CaSbS3 (R-3)

CaSbS3 was modelled from CaPS3 (R-3) by replacing P by Sb.

Method
r2SCAN+D3(BJ): meta-GGA DFT (VASP), gave the structure
HSE06+D3(BJ): hybrid DFT (VASP), at the r2SCAN+D3(BJ) geometry
rev-vdW-DF2: plane-wave DFT (VASP), relaxed for itself

Computing times, on virtual CPUs of a shared Intel Xeon server
Method | k-points | One run
r2SCAN+D3(BJ) (VASP) | 5×5×5 | not given
r2SCAN+D3(BJ) (GPAW) | 5×5×5 | 11 min on 8 CPUs
rev-vdW-DF2 (VASP) | 5×5×5 | not given
HLE17 (VASP) | 5×5×5 | not given
r2SCAN+rVV10 (VASP) | 5×5×5 | not given
DD-RSH-CAM (VASP) | 3×3×3 | not given
HSE06+D3(BJ) (VASP) | 3×3×3 | not given
One run is the wall time to compute the 10-atom cell from scratch, at fixed geometry with those k-points, plus any analysis of its bands, orbitals and charges, which differs between methods. One run of DD-RSH-CAM (VASP) leaves out the run for its permittivity.

Spin-orbit coupling is left out of the properties listed below, though the crystal holds Sb. The formation energy's elemental references include the S8 molecule.

Structure
The crystal is trigonal (R-3). Its primitive cell in fractional coordinates:
a, b, c = 7.732, 7.732, 7.732 Å; α, β, γ = 51.79°, 51.79°, 51.79°
Sb 0.5685 0.5685 0.5685
Sb 0.4315 0.4315 0.4315
S 0.7476 0.0661 0.4145
S 0.2524 0.9339 0.5855
S 0.0661 0.4145 0.7476
S 0.9339 0.5855 0.2524
S 0.4145 0.7476 0.0661
S 0.5855 0.2524 0.9339
Ca 0.8355 0.8355 0.8355
Ca 0.1645 0.1645 0.1645

Properties
Property | Method and value
Band gap (eV) | r2SCAN+D3(BJ) gives 1.91, HSE06+D3(BJ) gives 2.53, rev-vdW-DF2 gives 1.45
Formation energy (eV/atom) | r2SCAN+D3(BJ) gives −1.021, rev-vdW-DF2 gives −0.916
Volume per atom (Å³) | r2SCAN+D3(BJ) gives 26.38, rev-vdW-DF2 gives 26.31
Harmonic-mean electron mass (m_e) | r2SCAN+D3(BJ) gives 0.830, rev-vdW-DF2 gives 0.844

In r2SCAN+D3(BJ) the gap is indirect; the valence edge is mainly S p; the conduction edge is mainly S p and Sb s.